Relaxed structures: Cu2InGaO4

One point defect at a time was put into Cu2InGaO4: Ga-on-Cu antisite (site 2 of 2); Ga vacancy. The perfect cell has 32 atoms. Its lattice was held, and the atoms relaxed.

Cu2InGaO4 (Pmma), relaxed in PBE (Quantum ESPRESSO):
{"group": "Pmma", "cell": {"a": 11.6, "b": 3.177, "c": 5.536}, "sites": [["Cu", "2e", 0.25, 0, 0.7012], ["Cu", "2f", 0.25, 0.5, 0.1409], ["Ga", "2a", 0, 0, 0], ["In", "2d", 0, 0.5, 0.5], ["O", "4i", 0.0898, 0, 0.6904], ["O", "4j", 0.0895, 0.5, 0.149]]}

A neutral Ga-on-Cu antisite (site 2 of 2) in Cu2InGaO4 (Pmma), 32-atom cell, relaxed in PBE (Quantum ESPRESSO):
{"group": "Amm2", "cell": {"a": 11.6, "b": 6.353, "c": 11.073}, "sites": [["Cu", "2a", 0, 0, 0.8178], ["Cu", "2b", 0.5, 0, 0.1788], ["Cu", "2b", 0.5, 0, 0.6836], ["Cu", "4d", 0, 0.235, 0.6024], ["Cu", "4e", 0.5, 0.2394, 0.9014], ["Ga", "2a", 0, 0, 0.2702], ["Ga", "8f", 0.2528, 0.2498, 0.7517], ["In", "4c", 0.2488, 0, 0.0014], ["In", "4c", 0.2563, 0, 0.5019], ["O", "4c", 0.16, 0, 0.8253], ["O", "4c", 0.1649, 0, 0.3299], ["O", "4c", 0.3399, 0, 0.1762], ["O", "4c", 0.3405, 0, 0.6786], ["O", "8f", 0.1618, 0.2465, 0.5959], ["O", "8f", 0.3411, 0.246, 0.9063]]}

A neutral Ga vacancy in Cu2InGaO4 (Pmma), 32-atom cell, spin-polarized, relaxed in PBE (Quantum ESPRESSO):
{"group": "C2/m", "cell": {"a": 11.073, "b": 6.353, "c": 11.6, "beta": 90.0}, "sites": [["Cu", "4i", 0.15, 0.5, 0.7488], ["Cu", "4i", 0.1661, 0, 0.7499], ["Cu", "8j", 0.0763, 0.2837, 0.2499], ["Ga", "2b", 0, 0.5, 0], ["Ga", "2c", 0, 0, 0.5], ["Ga", "2d", 0, 0.5, 0.5], ["In", "4e", 0.25, 0.25, 0], ["In", "4f", 0.25, 0.25, 0.5], ["O", "4i", 0.1544, 0, 0.5894], ["O", "4i", 0.1551, 0.5, 0.5889], ["O", "4i", 0.1573, 0.5, 0.9047], ["O", "4i", 0.1724, 0, 0.9027], ["O", "8j", 0.0744, 0.2514, 0.4103], ["O", "8j", 0.0811, 0.284, 0.0968]]}
